Relaxed structures: V2O5

In V2O5, one V atom in 8 was replaced by Mn, Cu or Au. All runs used one cell of 28 atoms, in which the atoms and the lattice relaxed.

Cu substituting for V in V2O5 (Pmmn), 1 in 8, spin-polarized, relaxed in r2SCAN:
28
Lattice="-0.0121 -4.4173 3.5454 -0.0121 -4.4173 -3.5454 11.4528 0.0311 0" pbc="T T T"
O 2.057 -4.35 -1.849
O 5.702 -4.403 -1.75
O 9.354 -4.443 -1.822
V 4.015 -3.91 -1.829
V 7.43 -3.916 -1.799
O 4.045 -2.338 -1.794
O 7.392 -2.344 -1.823
O 1.626 -6.533 -0.036
O 9.824 -6.488 -0.036
V 9.807 -4.909 -0.036
Cu 1.779 -4.592 -0.036
O 3.613 -4.464 -0.036
O 7.795 -4.369 -0.036
O 11.428 -4.391 -0.036
O 1.661 -2.084 -0.036
O 9.767 -2.082 -0.036
V 1.665 -0.505 -0.036
V 9.717 -0.51 -0.036
O 5.702 -4.403 1.678
V 7.43 -3.916 1.727
O 4.045 -2.338 1.721
O 2.057 -4.35 1.777
O 9.354 -4.443 1.75
V 4.015 -3.91 1.757
O 7.392 -2.344 1.751
O 3.66 -4.374 3.509
O 7.75 -4.409 3.509
O 11.421 -4.429 3.509

Au substituting for V in V2O5 (Pmmn), 1 in 8, spin-polarized, relaxed in r2SCAN:
28
Lattice="-0.0082 -4.2711 3.6161 -0.0082 -4.2711 -3.6161 11.889 0.0214 0" pbc="T T T"
O 2.453 -4.326 -2.362
O 9.617 -4.307 -1.879
V 4.333 -3.799 -1.903
O 7.664 -2.228 -1.885
V 7.693 -3.802 -1.838
O 4.24 -2.225 -1.722
O 5.997 -4.249 -1.52
O 4.551 -8.259 -0.037
O 10.129 -6.319 -0.037
O 1.494 -6.16 -0.037
V 10.009 -4.738 -0.037
Au 1.642 -4.327 -0.037
O 3.624 -4.283 -0.037
O 8.138 -4.193 -0.037
O 11.601 -4.119 -0.037
O 1.659 -2.376 -0.037
O 9.96 -2.026 -0.037
V 1.578 -0.676 -0.037
V 10 -0.459 -0.037
O 11.789 -0.128 -0.037
O 5.997 -4.249 1.446
O 4.24 -2.225 1.648
O 9.617 -4.307 1.805
V 4.333 -3.799 1.83
V 7.693 -3.802 1.764
O 7.664 -2.228 1.811
O 2.453 -4.326 2.288
O 7.971 -4.255 3.579

Au substituting for V in V2O5 (Pmmn), 1 in 8, spin-polarized, relaxed in PBEsol:
28
Lattice="-0.0074 -4.2324 3.6055 -0.0074 -4.2324 -3.6055 11.9219 0.0189 0" pbc="T T T"
O 2.453 -4.277 -2.353
O 9.646 -4.265 -1.867
V 4.345 -3.773 -1.886
O 7.691 -2.191 -1.875
V 7.721 -3.771 -1.832
O 4.254 -2.194 -1.7
O 6.018 -4.205 -1.533
O 4.53 -8.176 -0.037
O 10.146 -6.286 -0.037
O 1.509 -6.124 -0.037
V 10.038 -4.698 -0.037
Au 1.646 -4.304 -0.037
O 3.637 -4.265 -0.037
O 8.156 -4.159 -0.037
O 11.637 -4.099 -0.037
O 1.667 -2.37 -0.037
O 9.995 -2.017 -0.037
V 1.573 -0.661 -0.037
V 10.028 -0.444 -0.037
O 11.819 -0.123 -0.037
O 6.018 -4.205 1.46
O 4.254 -2.194 1.627
O 9.646 -4.265 1.794
V 4.345 -3.773 1.812
V 7.721 -3.771 1.758
O 7.691 -2.191 1.801
O 2.453 -4.277 2.28
O 8.014 -4.211 3.569
